Crystal record: CoAu2InP7 (P21/m)

The starting structure is that of Au3SnP7 (P21/m), with the Au on one of its sites replaced by Co, and Sn replaced by In.

VASP relaxed the atoms and the lattice in PBE, with PBE PAW potentials (P, Co, In_d, Au), a 520 eV cutoff, Gaussian smearing of 0.1 eV and 5×3×5 k-points along the computed cell's own vectors. The spins are collinear and spin–orbit coupling is left out, so no moment has an orbital part. An atom's moment is the part within a sphere round it, so the atoms' moments needn't add up to the cell's. In a test, such moments on V to Ni lay typically 0.2 to 0.4 μB from measured ordered moments. In a test, a search of spin orders like the one below ended with antiparallel spins for three in four known antiferromagnets, and with parallel ones for seven in eight ferromagnets.

Computing times, on virtual CPUs of a shared Intel Xeon server
Method | k-points | Work | Runs | Total CPU time
PBE (VASP) | 5×3×5 | 1 cell of 22 atoms, relaxed | 7 | 7.2 h
A total includes any relaxation, mostly from another method's geometry, and further runs for band edges, spin states, other properties or references, whose cells and meshes can differ.

The PBE formation energy is against the pure elements, each relaxed by the same method, and has no fitted corrections. In a test on known compounds, such values lay typically 0.05 eV per atom from measured enthalpies, and over 0.18 in one case of ten. It doesn't show whether the crystal is stable against other compounds.

The crystal is monoclinic (P21/m). Its 22-atom cell in extended XYZ format, in Å:
22
Lattice="6.3142 0 0.0292 0 10.7302 0 -2.0448 0 6.0065" pbc="T T T"
P 0.289 2.683 4.108
P 3.981 8.048 1.928
P 0.573 6.201 1.788
P 3.697 0.836 4.248
P 3.697 4.529 4.248
P 0.573 9.894 1.788
P 1.301 4.189 1.258
P 2.968 9.554 4.777
P 4.838 9.9 0.995
P -0.569 4.535 5.041
P -0.569 0.83 5.041
P 4.838 6.195 0.995
P 1.301 1.176 1.258
P 2.968 6.542 4.777
Co -0.16 2.683 1.915
Co 4.43 8.048 4.121
In 2.477 2.683 5.612
In 1.793 8.048 0.423
Au 0.503 6.6 4.177
Au 3.767 1.235 1.859
Au 3.767 4.13 1.859
Au 0.503 9.495 4.177

Spin moments in μB, in the same order of atoms:
PBE: 0.02 −0.02 −0.01 0.01 0.01 −0.01 0.00 0.00 −0.01 0.01 0.01 −0.01 0.00 0.00 0.90 −0.90 0.00 0.00 −0.02 0.02 0.02 −0.02

Property | Method and value
Net spin moment of the 22-atom cell | PBE gives 0.00 μB
Formation energy | PBE gives −0.101 eV/atom
Volume | PBE gives 18.53 Å³ per atom

In PBE the state given has antiparallel spins that cancel, and no gap or one of under 0.1 eV. Its spins started with sizes of 2.5 μB on Co. The crystal was first relaxed from a start with parallel spins, and one other pattern of signs was then tried at that geometry. That lay 7 meV per atom of Co below the first state, so it was relaxed in its turn and is the one given. The first had parallel spins, with a net moment of 0.98 μB for this cell. So small a difference leaves the true order open. The relaxation kept the symmetry of the atoms and their starting spins. Any distortions of under 0.02 Å were then averaged out.